Crystal record: SrAgSeH (P4/nmm)

SrAgSeH was derived from SrAgSeF (P4/nmm; itself made from SrAgSF by substitution) by replacing F by H.

We optimised the atoms and lattice with plane-wave PBE in GPAW, keeping the symmetry. We then ran the hybrid HSE06@PBE (GPAW) on the result. For comparison we relaxed it with the machine-learned potential PET-MAD-S 1.6 and PBEsol+D3(BJ) (VASP).

Computing times, on virtual CPUs of a shared server
Method | k-points | One run
PBE (GPAW) | 6×6×3 | 93 s on 2 CPUs
PBEsol+D3(BJ) (VASP) | 6×6×3 | not given
HSE06@PBE (GPAW) | 4×4×2 | 3.1 min on 2 CPUs
PET-MAD-S 1.6 | n/a | under 1 s on 1 CPU
One run is the wall time to compute the 8-atom cell from scratch, at fixed geometry with those k-points, plus any analysis of its bands, orbitals and charges, which differs between methods.

The crystal is tetragonal (P4/nmm). Its primitive cell in fractional coordinates:
a, b, c = 4.217, 4.217, 9.103 Å; α, β, γ = 90°, 90°, 90°
H 0.5 0.5 0
H 0 0 0
Se 0 0.5 0.2981
Se 0.5 0 0.7019
Sr 0 0.5 0.8505
Sr 0.5 0 0.1495
Ag 0.5 0.5 0.5
Ag 0 0 0.5

Sr has 4 H at 2.51 and 4 Se at 3.27 Å.

At 0 K, PBE finds no imaginary vibration at the zone centre.

Property | Method and value
Band gap (eV) | PBE gives 1.13, HSE06@PBE gives 2.09, PBEsol+D3(BJ) gives 1.29
Formation energy (eV/atom) | PBE gives −0.781, PET-MAD-S 1.6 gives −0.941
Volume per atom (Å³) | PBE gives 20.23, PET-MAD-S 1.6 gives 19.96, PBEsol+D3(BJ) gives 17.90
Bulk modulus (GPa) | PBE gives 44, PET-MAD-S 1.6 gives 47
Harmonic-mean electron mass (m_e) | PBE gives 0.194
Shear modulus (GPa) | PBE gives 24, PET-MAD-S 1.6 gives 25
Debye temperature from elasticity (K) | PBE gives 251, PET-MAD-S 1.6 gives 254
Highest TO phonon at Γ (cm⁻¹) | PBE gives 844, PET-MAD-S 1.6 gives 894

In PBE the gap is direct; the valence edge is mainly Se p and Ag d; the conduction edge is mainly Ag s, Se p and Se s.